Relaxed structures: Sr2As

In Sr2As, one As atom in 10 was replaced by P, Ge or Bi. All runs used one cell of 30 atoms, in which the atoms and the lattice relaxed.

Sr2As (I4/mmm), relaxed in r2SCAN:
{"group": "I4/mmm", "cell": {"a": 4.843, "c": 16.861}, "sites": [["As", "4e", 0, 0, 0.3663], ["Sr", "4c", 0, 0.5, 0], ["Sr", "4e", 0, 0, 0.181]]}

Sr2As (I4/mmm), relaxed in PBEsol0:
{"group": "I4/mmm", "cell": {"a": 4.787, "c": 16.716}, "sites": [["As", "4e", 0, 0, 0.3665], ["Sr", "4c", 0, 0.5, 0], ["Sr", "4e", 0, 0, 0.181]]}

P substituting for As in Sr2As (I4/mmm), 1 in 10, relaxed in r2SCAN:
{"group": "I4", "cell": {"a": 10.811, "c": 16.826}, "sites": [["As", "2a", 0, 0, 0.4334], ["As", "8c", 0.1002, 0.3, 0.6662], ["As", "8c", 0.1005, 0.3, 0.9339], ["P", "2a", 0, 0, 0.1676], ["Sr", "2a", 0, 0, 0.6193], ["Sr", "2a", 0, 0, 0.9842], ["Sr", "4b", 0, 0.5, 0.3004], ["Sr", "8c", 0.0993, 0.2987, 0.4807], ["Sr", "8c", 0.0995, 0.8013, 0.298], ["Sr", "8c", 0.0996, 0.3, 0.1191], ["Sr", "8c", 0.1002, 0.8002, 0.8008]]}

P substituting for As in Sr2As (I4/mmm), 1 in 10, relaxed in PBEsol:
{"group": "I4", "cell": {"a": 10.659, "c": 16.647}, "sites": [["As", "2a", 0, 0, 0.4328], ["As", "8c", 0.1, 0.3, 0.6667], ["As", "8c", 0.1006, 0.3, 0.9335], ["P", "2a", 0, 0, 0.1683], ["Sr", "2a", 0, 0, 0.6189], ["Sr", "2a", 0, 0, 0.985], ["Sr", "4b", 0, 0.5, 0.3007], ["Sr", "8c", 0.0993, 0.2985, 0.4811], ["Sr", "8c", 0.0994, 0.8014, 0.2976], ["Sr", "8c", 0.0995, 0.3001, 0.1186], ["Sr", "8c", 0.1002, 0.8002, 0.801]]}

P substituting for As in Sr2As (I4/mmm), 1 in 10, relaxed in PBEsol0:
{"group": "I4", "cell": {"a": 10.691, "c": 16.682}, "sites": [["As", "2a", 0, 0, 0.4334], ["As", "8c", 0.1002, 0.3, 0.6663], ["As", "8c", 0.1005, 0.3001, 0.9338], ["P", "2a", 0, 0, 0.1678], ["Sr", "2a", 0, 0, 0.6194], ["Sr", "2a", 0, 0, 0.984], ["Sr", "4b", 0, 0.5, 0.3001], ["Sr", "8c", 0.099, 0.2989, 0.4806], ["Sr", "8c", 0.0995, 0.8013, 0.2982], ["Sr", "8c", 0.0997, 0.2994, 0.1192], ["Sr", "8c", 0.1002, 0.8003, 0.8008]]}

Ge substituting for As in Sr2As (I4/mmm), 1 in 10, spin-polarized, relaxed in r2SCAN:
{"group": "I4", "cell": {"a": 10.801, "c": 16.951}, "sites": [["As", "2a", 0, 0, 0.8353], ["As", "8c", 0.0975, 0.2984, 0.0677], ["As", "8c", 0.0994, 0.3022, 0.3325], ["Ge", "2a", 0, 0, 0.568], ["Sr", "2a", 0, 0, 0.0195], ["Sr", "2a", 0, 0, 0.3817], ["Sr", "4b", 0, 0.5, 0.197], ["Sr", "8c", 0.0965, 0.3016, 0.8821], ["Sr", "8c", 0.0993, 0.8009, 0.7], ["Sr", "8c", 0.1004, 0.2936, 0.5173], ["Sr", "8c", 0.1011, 0.8007, 0.2008]]}

Ge substituting for As in Sr2As (I4/mmm), 1 in 10, spin-polarized, relaxed in PBEsol:
{"group": "I4", "cell": {"a": 10.674, "c": 16.725}, "sites": [["As", "2a", 0, 0, 0.4346], ["As", "8c", 0.0971, 0.2983, 0.6679], ["As", "8c", 0.0998, 0.3022, 0.9321], ["Ge", "2a", 0, 0, 0.1674], ["Sr", "2a", 0, 0, 0.6199], ["Sr", "2a", 0, 0, 0.9818], ["Sr", "4b", 0, 0.5, 0.2984], ["Sr", "8c", 0.0975, 0.3002, 0.4822], ["Sr", "8c", 0.0989, 0.8007, 0.2992], ["Sr", "8c", 0.0999, 0.2951, 0.1177], ["Sr", "8c", 0.1016, 0.8002, 0.8008]]}

Bi substituting for As in Sr2As (I4/mmm), 1 in 10, relaxed in r2SCAN:
{"group": "I4", "cell": {"a": 10.892, "c": 16.987}, "sites": [["As", "2a", 0, 0, 0.4346], ["As", "8c", 0.0981, 0.3, 0.6665], ["As", "8c", 0.0982, 0.2999, 0.9332], ["Bi", "2a", 0, 0, 0.1629], ["Sr", "2a", 0, 0, 0.618], ["Sr", "2a", 0, 0, 0.9721], ["Sr", "4b", 0, 0.5, 0.3007], ["Sr", "8c", 0.1003, 0.7997, 0.7975], ["Sr", "8c", 0.1008, 0.7965, 0.3052], ["Sr", "8c", 0.1014, 0.3055, 0.1186], ["Sr", "8c", 0.1048, 0.3026, 0.4818]]}

Bi substituting for As in Sr2As (I4/mmm), 1 in 10, relaxed in PBEsol:
{"group": "I4", "cell": {"a": 10.739, "c": 16.808}, "sites": [["As", "2a", 0, 0, 0.4343], ["As", "8c", 0.0979, 0.2998, 0.9326], ["As", "8c", 0.0987, 0.3001, 0.667], ["Bi", "2a", 0, 0, 0.1632], ["Sr", "2a", 0, 0, 0.6174], ["Sr", "2a", 0, 0, 0.9722], ["Sr", "4b", 0, 0.5, 0.3003], ["Sr", "8c", 0.1004, 0.7997, 0.7973], ["Sr", "8c", 0.1009, 0.7966, 0.3057], ["Sr", "8c", 0.1017, 0.3054, 0.1181], ["Sr", "8c", 0.1048, 0.303, 0.4824]]}

Bi substituting for As in Sr2As (I4/mmm), 1 in 10, relaxed in PBEsol0:
{"group": "I4", "cell": {"a": 10.765, "c": 16.833}, "sites": [["As", "2a", 0, 0, 0.4342], ["As", "8c", 0.0983, 0.2997, 0.9329], ["As", "8c", 0.0984, 0.3001, 0.6668], ["Bi", "2a", 0, 0, 0.1629], ["Sr", "2a", 0, 0, 0.6182], ["Sr", "2a", 0, 0, 0.9725], ["Sr", "4b", 0, 0.5, 0.3009], ["Sr", "8c", 0.1005, 0.7997, 0.7979], ["Sr", "8c", 0.1007, 0.7966, 0.3046], ["Sr", "8c", 0.1013, 0.3058, 0.1185], ["Sr", "8c", 0.1049, 0.3021, 0.4818]]}
